MnIr2Sn4 (R-3m)

MnIr2Sn4 was modelled from MnIr2Al4 (R-3m) by replacing Al by Sn.

The DFT code relaxed the cell in PBEsol, with the DFT code's soft PAW datasets, plane waves to 420 eV, Gaussian smearing of 0.1 eV. A copy was also relaxed with the hybrid HSE06 and the machine-learned potential MACE-MPA-0.

Computing times, on virtual CPUs of a shared AMD EPYC server
Method | k-points | One run
PBEsol | 10×10×10 | 1.7 min on 1 CPU
r2SCAN | 10×10×10 | 54 s on 2 CPUs
HSE06 | 8×8×8 | 92 s on 16 CPUs
HSE12s | 8×8×8 | 83 s on 16 CPUs
MACE-MPA-0 | n/a | under 1 s on 1 CPU
PBEsol+DMFT (w2dynamics) | 10×10×10 | not given
One run is the wall time to compute the 7-atom cell from scratch, at fixed geometry with those k-points, plus any analysis of its bands, orbitals and charges, which differs between methods. DMFT's k-points and times are for primitive cells, which can have fewer atoms, and one run covers its bands and all the iterations of its loop.

The formation energy's elemental references include antiferromagnetic fcc Mn. HSE06 tends to make a metal's bands too wide and its moments too large, so a GGA is often nearer to measurement. The density of states is a broadened average over interpolated bands, and can be 20% or more from the value at the Fermi level itself. Bulk MnIr2Sn4 was computed with parallel spins. At its relaxed geometry under PBEsol, the lower of two antiparallel starts ends about 120 meV per magnetic atom lower, so the moment, gap and stability given are not the ground state's.

Property | Method and value
Formation energy (eV/atom) | PBEsol gives −0.072, HSE06 gives −0.193, MACE-MPA-0 gives −0.092
Spin moment per atom (μB) | PBEsol gives 0.48, HSE06 gives 0.58
Volume per atom (Å³) | PBEsol gives 18.98, HSE06 gives 19.84, MACE-MPA-0 gives 19.91
Bulk modulus (GPa) | MACE-MPA-0 gives 99
Density of states at E_F (states/eV per atom) | PBEsol gives 0.66, HSE06 gives 0.21
Shear modulus (GPa) | MACE-MPA-0 gives 19

It has no band gap in PBEsol, and the states at the Fermi level are mainly Mn d and Ir d. It has none in HSE06 or HSE12s either. Dynamical mean-field theory (PBEsol+DMFT in w2dynamics; U = 6 eV and J = 0.76 eV on Mn d) describes the paramagnet at 600 K. Such results depend on U and J. The paramagnet is a bad metal, in which d electrons of Mn scatter too strongly to form quasiparticles, so it has no mass enhancement. It has unscreened d moments of up to 3.2 μB.

At 0 K, PBEsol finds almost no stiffness against one strain, though r2SCAN in a DFT program finds no imaginary vibration at the zone centre.

The crystal is trigonal (R-3m). Its primitive cell in POSCAR format:
MnIr2Sn4
1.0
2.2613 3.9167 0
-2.2613 3.9167 0
0 -2.6111 7.4995
Sn Mn Ir
4 1 2
Direct
0.1286 0.1286 0.3858
0.8714 0.8714 0.6142
0.3788 0.3788 0.1363
0.6212 0.6212 0.8637
0 0 0
0.2501 0.2501 0.7502
0.7499 0.7499 0.2498